Relaxed structures: InGaNAs

A uniaxial stress strained InGaNAs along [11-20]. Positive strain is tensile. Indices refer to the conventional cell of the ordered crystal (P3m1). The atoms and the rest of the lattice relaxed, so that the only stress is the imposed one.

InGaNAs (P3m1), -1.2% uniaxial strain along [11-20], relaxed in PBEsol (VASP):
{"group": "Cm", "cell": {"a": 6.521, "b": 3.7, "c": 12.479, "beta": 90.08}, "sites": [["As", "2a", 0.0005, 0, 0.4425], ["As", "2a", 0.3304, 0, 0.171], ["Ga", "2a", 0.4998, 0.5, 0.2477], ["Ga", "2a", 0.4998, 0.5, 0.7579], ["In", "2a", 0.3304, 0, 0.5496], ["In", "2a", 0.334, 0, 0.9571], ["N", "2a", 0.0026, 0, 0.9122], ["N", "2a", 0.3358, 0, 0.722]]}

InGaNAs (P3m1), +1.2% uniaxial strain along [11-20], relaxed in PBEsol (VASP):
{"group": "Cm", "cell": {"a": 6.456, "b": 3.79, "c": 12.417, "beta": 90.08}, "sites": [["As", "2a", 0.0012, 0, 0.4432], ["As", "2a", 0.1635, 0.5, 0.1713], ["Ga", "2a", 0.4994, 0.5, 0.2472], ["Ga", "2a", 0.4997, 0.5, 0.7578], ["In", "2a", 0.1645, 0.5, 0.5491], ["In", "2a", 0.1673, 0.5, 0.9562], ["N", "2a", 0.0024, 0, 0.9126], ["N", "2a", 0.1686, 0.5, 0.7225]]}

InGaNAs (P3m1), +2.4% uniaxial strain along [11-20], relaxed in PBEsol (VASP):
{"group": "Cm", "cell": {"a": 6.431, "b": 3.835, "c": 12.38, "beta": 90.15}, "sites": [["As", "2a", 0.0027, 0, 0.4436], ["As", "2a", 0.16, 0.5, 0.1716], ["Ga", "2a", 0.4983, 0.5, 0.2468], ["Ga", "2a", 0.4995, 0.5, 0.7578], ["In", "2a", 0.1631, 0.5, 0.5488], ["In", "2a", 0.168, 0.5, 0.9557], ["N", "2a", 0.0048, 0, 0.9129], ["N", "2a", 0.1703, 0.5, 0.7228]]}

InGaNAs (P3m1), +2.4% uniaxial strain along [11-20], other dimensions held, relaxed in PBEsol (VASP):
{"group": "Cm", "cell": {"a": 6.487, "b": 3.835, "c": 12.454, "beta": 90.0}, "sites": [["As", "2a", 0.0026, 0, 0.5561], ["As", "2a", 0.1624, 0.5, 0.8281], ["Ga", "2a", 0.499, 0.5, 0.242], ["Ga", "2a", 0.4991, 0.5, 0.753], ["In", "2a", 0.1644, 0.5, 0.4512], ["In", "2a", 0.1668, 0.5, 0.0443], ["N", "2a", 0.0026, 0, 0.0875], ["N", "2a", 0.1698, 0.5, 0.2776]]}
